Computed properties of Y3Ni2Zn (P4/mmm)

The starting structure is a calculated one from the Alexandria database (agm002295205).

r2SCAN: meta-GGA DFT (our DFT code), gave the structure
HSE06: hybrid DFT (our DFT code), at the r2SCAN geometry
PBEsol: plane-wave DFT (our DFT code), relaxed for itself
PET-OMat-S: machine-learned potential, relaxed for itself

Computing times, on virtual CPUs of a shared AMD EPYC server
Method | k-points | One run
r2SCAN (our DFT code) | 12×12×4 | 61 s on 1 CPU
r2SCAN (VASP) | 12×12×4 | not given
PBEsol (our DFT code) | 12×12×4 | 39 s on 1 CPU
MS0 (VASP) | 12×12×4 | not given
r2SCAN (our DFT code, second run) | 12×12×4 | 31 s on 1 CPU
HISS (our DFT code) | 11×11×4 | 56 s on 8 CPUs
HSE06 (our DFT code) | 11×11×4 | 39 s on 8 CPUs
PET-OMat-S | n/a | under 1 s on 1 CPU
One run is the wall time to compute the 6-atom cell from scratch, at fixed geometry with those k-points, plus any analysis of its bands, orbitals and charges, which differs between methods.

The properties listed below are for a state with no moment on Ni. HSE06 tends to make a metal's bands too wide and its moments too large, so a GGA is often nearer to measurement. The density of states is a broadened average over interpolated bands, and can be 20% or more from the value at the Fermi level itself.

The crystal is tetragonal (P4/mmm). Its primitive cell in fractional coordinates:
a, b, c = 3.432, 3.432, 10.301 Å; α, β, γ = 90°, 90°, 90°
Ni 0.5 0.5 0.1623
Ni 0.5 0.5 0.8377
Zn 0.5 0.5 0.5
Y 0 0 0
Y 0 0 0.3198
Y 0 0 0.6802

Formation energy (eV/atom): r2SCAN gives −0.351, PBEsol gives −0.354, PET-OMat-S gives −0.382
Volume per atom (Å³): r2SCAN gives 20.22, PBEsol gives 19.56, PET-OMat-S gives 20.44
Bulk modulus (GPa): PBEsol gives 83, PET-OMat-S gives 74
Density of states at E_F (states/eV per atom): r2SCAN gives 0.69, HSE06 gives 0.59, PBEsol gives 0.73
Shear modulus (GPa): PBEsol gives 34, PET-OMat-S gives 32
Debye temperature from elasticity (K): PBEsol gives 286, PET-OMat-S gives 280
Highest phonon at Γ (cm⁻¹): PBEsol gives 185, PET-OMat-S gives 174

It has no band gap in r2SCAN, and the states at the Fermi level are mainly Y d and Ni d. It has none in HISS or HSE06 either.

At 0 K, PBEsol finds no imaginary vibration at the zone centre.